Crystal record: ZrNbAg12Sb2 (I4/mmm)

This crystal was derived from ZrPd6Sb (P4/mmm) by replacing 50% of the Zr by Nb in an ordered pattern, then replacing Pd by Ag.

Method
r2SCAN: meta-GGA DFT, gave the structure
HSE06: hybrid DFT, relaxed for itself
PBEsol: plane-wave DFT, relaxed for itself
PET-OMat-S: machine-learned potential, relaxed for itself

Computing times, on virtual CPUs of a shared AMD EPYC server
Method | k-points | One run
r2SCAN | 6×6×6 | 84 s on 2 CPUs
PBEsol | 6×6×6 | 91 s on 1 CPU
r2SCAN (second run) | 6×6×6 | 84 s on 4 CPUs
HSE06 | 6×6×6 | 77 s on 16 CPUs
PET-OMat-S | n/a | under 1 s on 1 CPU
One run is the wall time to compute the 16-atom cell from scratch, at fixed geometry with those k-points, plus any analysis of its bands, orbitals and charges, which differs between methods.

HSE06 tends to make a metal's bands too wide and its moments too large, so a GGA is often nearer to measurement. The density of states is a broadened average over interpolated bands, and can be 20% or more from the value at the Fermi level itself.

Structure
data_ZrNbAg12Sb2
_symmetry_space_group_name_H-M 'I4/mmm'
_symmetry_Int_Tables_number 139
_cell_length_a 8.596
_cell_length_b 8.596
_cell_length_c 8.165
_cell_angle_alpha 90
_cell_angle_beta 90
_cell_angle_gamma 90
loop_
_atom_site_label
_atom_site_fract_x
_atom_site_fract_y
_atom_site_fract_z
Nb1 0 0 0
Zr1 0 0 0.5
Ag1 0.2463 0.2463 0
Ag2 0 0.242 0.249
Sb1 0 0.5 0

Stability
At 0 K, PBEsol finds no imaginary vibration at the zone centre. In r2SCAN it is unstable against its elements.

Properties
Property | r2SCAN | HSE06 | PBEsol | PET-OMat-S
Formation energy (eV/atom) | 0.198 | 0.197 | 0.153 | 0.132
Volume per atom (Å³) | 18.85 | 19.02 | 18.18 | 19.37
Bulk modulus (GPa) | 96 | n/a | 108 | 83
Density of states within 0.4 eV of E_F (states/eV per atom) | 0.61 | 0.48 | 0.67 | n/a
Shear modulus (GPa) | 17 | n/a | 21 | 18
Highest phonon at Γ (cm⁻¹) | n/a | n/a | 177 | 166

It has no band gap in r2SCAN. It has none in HSE06 either.